Relaxed structures: GaAl5P6

In GaAl5P6, one P atom in 12 (site 6 of 6) was replaced by S, As or Se. All runs used one cell of 24 atoms, in which the atoms and the lattice relaxed.

S substituting for P (site 6 of 6) in GaAl5P6 (Pm), 1 in 12, spin-polarized, relaxed in PBEsol (VASP):
24
Lattice="-6.6984 3.8619 0.0051 6.6984 3.8619 -0.0051 0.0071 -3.8619 -9.4044" pbc="T T T"
P 0.01 0.012 -7.073
P 3.338 1.931 -7.061
P 0.01 3.85 -7.073
S -3.348 1.931 -7.035
Al -2.19 -0.057 -6.254
Al 4.509 0.057 -6.259
Al 1.117 1.931 -6.261
Al 1.045 -1.931 -6.249
P -2.237 0.011 -3.915
P -5.566 1.931 -3.898
P 1.12 1.931 -3.909
P -2.237 3.85 -3.915
Al 5.579 1.931 -3.167
Al 2.238 0.012 -3.127
Al -1.105 1.931 -3.141
Al 2.238 3.85 -3.127
P -1.115 1.931 -0.784
P -4.465 3.862 -0.755
P 2.233 3.862 -0.76
P -1.117 5.793 -0.779
Ga -0.004 0.003 -0.024
Al -3.338 1.931 -0.007
Al 3.355 1.931 -0.042
Ga -0.004 3.858 -0.024

As substituting for P (site 6 of 6) in GaAl5P6 (Pm), 1 in 12, relaxed in PBEsol (VASP):
24
Lattice="-6.718 3.8786 0.0002 6.718 3.8786 -0.0002 0.0003 -3.8786 -9.4904" pbc="T T T"
P 0.001 0.003 -7.123
As -3.357 1.939 -7.121
P 3.358 1.939 -7.117
P 0.001 3.876 -7.123
Al 1.074 -1.939 -6.32
Al -2.215 -0.039 -6.304
Al 4.503 0.039 -6.305
Al 1.119 1.939 -6.328
P -5.607 1.939 -3.956
P 1.119 1.939 -3.957
P -2.233 -0.007 -3.933
P -2.233 3.886 -3.933
Al 2.234 -0.005 -3.173
Al -1.116 1.939 -3.161
Al 2.234 3.883 -3.173
Al -1.11 5.818 -3.143
P -1.117 1.939 -0.788
P -4.488 3.869 -0.804
P 2.23 3.888 -0.804
P -1.107 5.818 -0.784
Al 3.355 1.939 -0.063
Ga -0.001 0.004 0.001
Al -3.358 1.939 -0.001
Ga -0.001 3.875 0.001

Se substituting for P (site 6 of 6) in GaAl5P6 (Pm), 1 in 12, spin-polarized, relaxed in PBEsol (VASP):
24
Lattice="-6.7158 3.8765 0.0047 6.7158 3.8765 -0.0047 0.0066 -3.8765 -9.4548" pbc="T T T"
P 0.013 0.017 -7.114
Se -3.355 1.938 -7.076
P 3.341 1.938 -7.106
P 0.013 3.859 -7.114
Al 0.979 -1.938 -6.255
Al 4.555 0.121 -6.254
Al 1.12 1.938 -6.289
Al -2.161 -0.121 -6.249
P -2.237 0.003 -3.912
P -5.589 1.938 -3.916
P 1.122 1.938 -3.932
P -2.237 3.874 -3.912
Al 2.239 0.007 -3.156
Al -1.107 1.938 -3.155
Al 5.601 1.938 -3.161
Al 2.239 3.869 -3.156
P -1.117 1.938 -0.79
P -4.486 3.864 -0.783
P 2.229 3.888 -0.788
P -1.104 5.815 -0.783
Al 3.358 1.938 -0.137
Ga -0.005 0.007 -0.021
Al -3.349 1.938 -0.012
Ga -0.005 3.87 -0.021
